Relaxed structures: Ir2Ni

Films of Ir2Ni were cut with (001), (110) or (101) faces. Each has the bulk's composition, and bare surfaces. Indices refer to the conventional cell of the ordered crystal (I4/mmm). On the cubic axes of the simpler crystal in which Ni and Ir aren't told apart, (001) is of the type {100}, (110) is of the type {100} and (101) is of the type {331}. The in-plane lattice was held at the bulk's, and all atoms relaxed.

Ir2Ni (I4/mmm), relaxed in vdW-DF-cx (SIESTA):
{"group": "I4/mmm", "cell": {"a": 2.684, "c": 10.828}, "sites": [["Ir", "4e", 0, 0, 0.3367], ["Ni", "2a", 0, 0, 0]]}

The (001) surface of Ir2Ni (I4/mmm), 10.8 Å film, relaxed in vdW-DF-cx (SIESTA):
6
Lattice="2.684 0 0 0 2.684 0 0 0 21.9199" pbc="T T F"
Ir 0 0 6.547
Ni 1.342 1.342 8.232
Ir 0 0 10.019
Ir 1.342 1.342 11.901
Ni 0 0 13.688
Ir 1.342 1.342 15.373

The (110) surface of Ir2Ni (I4/mmm), 9.5 Å film, relaxed in r2SCAN (VASP):
15
Lattice="3.8144 0 0 -1.9072 5.4054 0 0 0 20.5837" pbc="T T F"
Ni 1.907 0 6.58
Ir 0 1.708 6.56
Ir 1.907 3.698 6.56
Ni 0 0 8.425
Ir 1.907 1.782 8.353
Ir 0 3.624 8.353
Ni 1.907 0 10.292
Ir 0 1.762 10.292
Ir 1.907 3.643 10.292
Ni 0 0 12.158
Ir 1.907 1.782 12.231
Ir 0 3.624 12.231
Ni 1.907 0 14.004
Ir 0 1.708 14.024
Ir 1.907 3.698 14.024

The (110) surface of Ir2Ni (I4/mmm), 9.5 Å film, relaxed in PBEsol (VASP):
15
Lattice="3.7921 0 0 -1.896 5.397 0 0 0 20.5837" pbc="T T F"
Ni 1.896 0 6.608
Ir 0 1.712 6.577
Ir 1.896 3.685 6.577
Ni 0 0 8.432
Ir 1.896 1.78 8.368
Ir 0 3.617 8.368
Ni 1.896 0 10.292
Ir 0 1.765 10.292
Ir 1.896 3.632 10.292
Ni 0 0 12.152
Ir 1.896 1.78 12.216
Ir 0 3.617 12.216
Ni 1.896 0 13.976
Ir 0 1.712 14.006
Ir 1.896 3.685 14.006

The (110) surface of Ir2Ni (I4/mmm), 9.5 Å film, relaxed in vdW-DF-cx (SIESTA):
15
Lattice="3.7958 0 0 -1.8979 5.4137 0 0 0 20.5837" pbc="T T F"
Ni 1.898 0 6.617
Ir 0 1.72 6.576
Ir 1.898 3.694 6.576
Ni 0 0 8.426
Ir 1.898 1.785 8.371
Ir 0 3.629 8.371
Ni 1.898 0 10.292
Ir 0 1.77 10.292
Ir 1.898 3.644 10.292
Ni 0 0 12.158
Ir 1.898 1.785 12.213
Ir 0 3.629 12.213
Ni 1.898 0 13.967
Ir 0 1.72 14.008
Ir 1.898 3.694 14.008

The (101) surface of Ir2Ni (I4/mmm), 10.4 Å film, relaxed in r2SCAN (VASP):
12
Lattice="2.6972 0 0 -1.3486 5.5711 0 0 0 22.5591" pbc="T T F"
Ir 0 4.317 6.618
Ni 0 0.709 7.467
Ir 1.349 2.683 8.166
Ir 0 4.854 9.14
Ni 0 1.336 9.985
Ir 1.349 3.328 10.855
Ir 0 5.481 11.704
Ni 0 1.902 12.574
Ir 1.349 3.956 13.419
Ir 1.349 0.556 14.394
Ni 0 2.529 15.093
Ir 1.349 4.492 15.941

The (101) surface of Ir2Ni (I4/mmm), 10.4 Å film, relaxed in PBEsol (VASP):
12
Lattice="2.6814 0 0 -1.3407 5.561 0 0 0 22.5591" pbc="T T F"
Ir 0 4.316 6.638
Ni 0 0.714 7.487
Ir 1.341 2.692 8.183
Ir 0 4.841 9.15
Ni 0 1.335 9.99
Ir 1.341 3.326 10.859
Ir 0 5.467 11.7
Ni 0 1.897 12.569
Ir 1.341 3.952 13.409
Ir 1.341 0.54 14.376
Ni 0 2.518 15.072
Ir 1.341 4.477 15.921

The (101) surface of Ir2Ni (I4/mmm), 10.4 Å film, relaxed in vdW-DF-cx (SIESTA):
12
Lattice="2.684 0 0 -1.342 5.5775 0 0 0 22.5591" pbc="T T F"
Ir 0 4.311 6.636
Ni 0 0.715 7.465
Ir 1.342 2.692 8.189
Ir 0 4.857 9.146
Ni 0 1.338 9.989
Ir 1.342 3.336 10.857
Ir 0 5.483 11.702
Ni 0 1.904 12.57
Ir 1.342 3.963 13.413
Ir 1.342 0.55 14.37
Ni 0 2.527 15.094
Ir 1.342 4.508 15.923
